Relaxed structures: Zr4Co3NiSi4

Biaxial strain was applied to Zr4Co3NiSi4 in the (001) plane. Positive strain is tensile. The atoms and the rest of the lattice relaxed, so that the only stress is the imposed one.

Zr4Co3NiSi4 (I-42m), spin-polarized, relaxed in PBEsol (VASP):
{"group": "I-42m", "cell": {"a": 5.757, "c": 11.509}, "sites": [["Co", "2b", 0, 0, 0.5], ["Co", "4d", 0, 0.5, 0.25], ["Ni", "2a", 0, 0, 0], ["Si", "8i", 0.247, 0.247, 0.6272], ["Zr", "8i", 0.25, 0.25, 0.3754]]}

Zr4Co3NiSi4 (I-42m), +0.5% biaxial strain in the (001) plane, spin-polarized, relaxed in PBEsol (VASP):
{"group": "I-42m", "cell": {"a": 5.786, "c": 11.463}, "sites": [["Co", "2b", 0, 0, 0.5], ["Co", "4d", 0, 0.5, 0.25], ["Ni", "2a", 0, 0, 0], ["Si", "8i", 0.2469, 0.2469, 0.6272], ["Zr", "8i", 0.2499, 0.2499, 0.3754]]}

Zr4Co3NiSi4 (I-42m), +1% biaxial strain in the (001) plane, spin-polarized, relaxed in PBEsol (VASP):
{"group": "I-42m", "cell": {"a": 5.815, "c": 11.419}, "sites": [["Co", "2b", 0, 0, 0.5], ["Co", "4d", 0, 0.5, 0.25], ["Ni", "2a", 0, 0, 0], ["Si", "8i", 0.2467, 0.2467, 0.6272], ["Zr", "8i", 0.2499, 0.2499, 0.3755]]}

Zr4Co3NiSi4 (I-42m), +1.5% biaxial strain in the (001) plane, spin-polarized, relaxed in PBEsol (VASP):
{"group": "I-42m", "cell": {"a": 5.843, "c": 11.377}, "sites": [["Co", "2b", 0, 0, 0.5], ["Co", "4d", 0, 0.5, 0.25], ["Ni", "2a", 0, 0, 0], ["Si", "8i", 0.2466, 0.2466, 0.6272], ["Zr", "8i", 0.2498, 0.2498, 0.3755]]}

Zr4Co3NiSi4 (I-42m), +1.5% biaxial strain in the (001) plane, other dimensions held, spin-polarized, relaxed in PBEsol (VASP):
{"group": "I-42m", "cell": {"a": 5.843, "c": 11.509}, "sites": [["Co", "2b", 0, 0, 0.5], ["Co", "4d", 0, 0.5, 0.25], ["Ni", "2a", 0, 0, 0], ["Si", "8i", 0.2464, 0.2464, 0.6273], ["Zr", "8i", 0.2499, 0.2499, 0.3754]]}
